Relaxed structures: VPt

Superlattices of VPt and CrPt were built with (001) interfaces. Each has n planes of V and then n of Cr, and n was varied. Each stands free: its atoms and lattice relaxed, so the two kinds of layer share one in-plane lattice. The two pure crystals are given unstrained, in the same structure.

VPt (P4/mmm), relaxed in optB86b-vdW (VASP):
{"group": "P4/mmm", "cell": {"a": 2.687, "c": 3.884}, "sites": [["Pt", "1d", 0.5, 0.5, 0.5], ["V", "1a", 0, 0, 0]]}

VPt (P4/mmm), relaxed in TM (VASP):
{"group": "P4/mmm", "cell": {"a": 2.676, "c": 3.88}, "sites": [["Pt", "1d", 0.5, 0.5, 0.5], ["V", "1a", 0, 0, 0]]}

VCrPt2 (P4/mmm), 1 + 1 superlattice, spin-polarized, relaxed in optB86b-vdW (VASP):
{"group": "P4/mmm", "cell": {"a": 2.663, "c": 7.736}, "sites": [["Cr", "1a", 0, 0, 0], ["Pt", "2h", 0.5, 0.5, 0.2462], ["V", "1b", 0, 0, 0.5]]}

VCrPt2 (P4/mmm), 1 + 1 superlattice, spin-polarized, relaxed in TM (VASP):
{"group": "P4/mmm", "cell": {"a": 2.653, "c": 7.712}, "sites": [["Cr", "1a", 0, 0, 0], ["Pt", "2h", 0.5, 0.5, 0.246], ["V", "1b", 0, 0, 0.5]]}

VCrPt2 (P4/mmm), 2 + 2 superlattice, spin-polarized, relaxed in PBEsol (GPAW):
{"group": "P4/mmm", "cell": {"a": 2.65, "c": 15.396}, "sites": [["Cr", "2g", 0, 0, 0.1234], ["Pt", "1c", 0.5, 0.5, 0], ["Pt", "1d", 0.5, 0.5, 0.5], ["Pt", "2h", 0.5, 0.5, 0.2458], ["V", "2g", 0, 0, 0.3737]]}

VCrPt2 (P4/mmm), 3 + 3 superlattice, spin-polarized, relaxed in PBEsol (GPAW):
{"group": "P4/mmm", "cell": {"a": 2.652, "c": 23.063}, "sites": [["Cr", "1a", 0, 0, 0], ["Cr", "2g", 0, 0, 0.1644], ["Pt", "2h", 0.5, 0.5, 0.0821], ["Pt", "2h", 0.5, 0.5, 0.246], ["Pt", "2h", 0.5, 0.5, 0.4154], ["V", "1b", 0, 0, 0.5], ["V", "2g", 0, 0, 0.3314]]}

VCrPt2 (P4/mmm), 4 + 4 superlattice, spin-polarized, relaxed in PBEsol (GPAW):
{"group": "P4/mmm", "cell": {"a": 2.653, "c": 30.723}, "sites": [["Cr", "2g", 0, 0, 0.0616], ["Cr", "2g", 0, 0, 0.185], ["Pt", "1c", 0.5, 0.5, 0], ["Pt", "1d", 0.5, 0.5, 0.5], ["Pt", "2h", 0.5, 0.5, 0.1232], ["Pt", "2h", 0.5, 0.5, 0.2461], ["Pt", "2h", 0.5, 0.5, 0.3731], ["V", "2g", 0, 0, 0.3102], ["V", "2g", 0, 0, 0.4367]]}

CrPt (P4/mmm), spin-polarized, relaxed in PBEsol (GPAW):
{"group": "P4/mmm", "cell": {"a": 2.633, "c": 3.807}, "sites": [["Cr", "1a", 0, 0, 0], ["Pt", "1d", 0.5, 0.5, 0.5]]}

CrPt (P4/mmm), spin-polarized, relaxed in optB86b-vdW (VASP):
{"group": "P4/mmm", "cell": {"a": 2.65, "c": 3.822}, "sites": [["Cr", "1a", 0, 0, 0], ["Pt", "1d", 0.5, 0.5, 0.5]]}

CrPt (P4/mmm), spin-polarized, relaxed in TM (VASP):
{"group": "P4/mmm", "cell": {"a": 2.641, "c": 3.803}, "sites": [["Cr", "1a", 0, 0, 0], ["Pt", "1d", 0.5, 0.5, 0.5]]}
